Relaxed structures: Cd4SeTe3

In Cd4SeTe3, every Cd atom was replaced by Mg, Zn, Hg or Pb. Each began in the structure of Cd4SeTe3, and the atoms and the lattice relaxed within its symmetry.

Mg4SeTe3 (R3m), relaxed in PBEsol (VASP):
{"group": "R3m", "cell": {"a": 4.462, "c": 43.82}, "sites": [["Mg", "3a", 0, 0, 0.2545], ["Mg", "3a", 0, 0, 0.5015], ["Mg", "3a", 0, 0, 0.7485], ["Mg", "3a", 0, 0, 0.9953], ["Se", "3a", 0, 0, 0.9366], ["Te", "3a", 0, 0, 0.1909], ["Te", "3a", 0, 0, 0.4379], ["Te", "3a", 0, 0, 0.6849]]}

Hg4SeTe3 (R3m), relaxed in PBEsol (VASP):
{"group": "R3m", "cell": {"a": 4.548, "c": 44.471}, "sites": [["Hg", "3a", 0, 0, 0.2534], ["Hg", "3a", 0, 0, 0.5009], ["Hg", "3a", 0, 0, 0.7487], ["Hg", "3a", 0, 0, 0.9968], ["Se", "3a", 0, 0, 0.937], ["Te", "3a", 0, 0, 0.1898], ["Te", "3a", 0, 0, 0.4377], ["Te", "3a", 0, 0, 0.6856]]}

Pb4SeTe3 (R3m), unstable to distortion according to a learned potential, relaxed in PBEsol (VASP):
{"group": "R3m", "cell": {"a": 4.365, "c": 60.557}, "sites": [["Pb", "3a", 0, 0, 0.0057], ["Pb", "3a", 0, 0, 0.2535], ["Pb", "3a", 0, 0, 0.5015], ["Pb", "3a", 0, 0, 0.75], ["Se", "3a", 0, 0, 0.0608], ["Te", "3a", 0, 0, 0.3116], ["Te", "3a", 0, 0, 0.5595], ["Te", "3a", 0, 0, 0.8074]]}

Pb4SeTe3 (R3m), unstable to distortion according to a learned potential, relaxed in PBE (CP2K):
{"group": "R3m", "cell": {"a": 4.449, "c": 63.451}, "sites": [["Pb", "3a", 0, 0, 0.0052], ["Pb", "3a", 0, 0, 0.2529], ["Pb", "3a", 0, 0, 0.5009], ["Pb", "3a", 0, 0, 0.7497], ["Se", "3a", 0, 0, 0.0614], ["Te", "3a", 0, 0, 0.3121], ["Te", "3a", 0, 0, 0.5599], ["Te", "3a", 0, 0, 0.8078]]}

Hg4SeTe3 (R3m), held on the lattice of Cd4SeTe3, relaxed in PBEsol (VASP):
{"group": "R3m", "cell": {"a": 4.524, "c": 44.249}, "sites": [["Hg", "3a", 0, 0, 0.0032], ["Hg", "3a", 0, 0, 0.2513], ["Hg", "3a", 0, 0, 0.4991], ["Hg", "3a", 0, 0, 0.7465], ["Se", "3a", 0, 0, 0.0631], ["Te", "3a", 0, 0, 0.3144], ["Te", "3a", 0, 0, 0.5623], ["Te", "3a", 0, 0, 0.8101]]}

Hg4SeTe3 (R3m), held on the lattice of Cd4SeTe3, relaxed in PBE (CP2K):
{"group": "R3m", "cell": {"a": 4.621, "c": 45.159}, "sites": [["Hg", "3a", 0, 0, 0.0033], ["Hg", "3a", 0, 0, 0.2513], ["Hg", "3a", 0, 0, 0.499], ["Hg", "3a", 0, 0, 0.7464], ["Se", "3a", 0, 0, 0.0631], ["Te", "3a", 0, 0, 0.3145], ["Te", "3a", 0, 0, 0.5623], ["Te", "3a", 0, 0, 0.8101]]}
